Relaxed structures: TiC

In TiC, every C atom was replaced by N or Si. Each began in the structure of TiC, and the atoms and the lattice relaxed within its symmetry.

TiC (Fm-3m), relaxed in vdW-DF-C09 (SIESTA):
{"group": "Fm-3m", "cell": {"a": 4.308}, "sites": [["C", "4b", 0, 0, 0.5], ["Ti", "4a", 0, 0, 0]]}

TiN (Fm-3m), relaxed in vdW-DF-C09 (SIESTA):
{"group": "Fm-3m", "cell": {"a": 4.222}, "sites": [["N", "4b", 0, 0, 0.5], ["Ti", "4a", 0, 0, 0]]}

TiSi (Fm-3m), relaxed in vdW-DF-C09 (SIESTA):
{"group": "Fm-3m", "cell": {"a": 5.061}, "sites": [["Si", "4b", 0, 0, 0.5], ["Ti", "4a", 0, 0, 0]]}

TiN (Fm-3m), held on the lattice of TiC, relaxed in r2SCAN (our DFT code):
{"group": "Fm-3m", "cell": {"a": 4.328}, "sites": [["N", "4b", 0, 0, 0.5], ["Ti", "4a", 0, 0, 0]]}

TiN (Fm-3m), held on the lattice of TiC, relaxed in vdW-DF-C09 (SIESTA):
{"group": "Fm-3m", "cell": {"a": 4.308}, "sites": [["N", "4b", 0, 0, 0.5], ["Ti", "4a", 0, 0, 0]]}
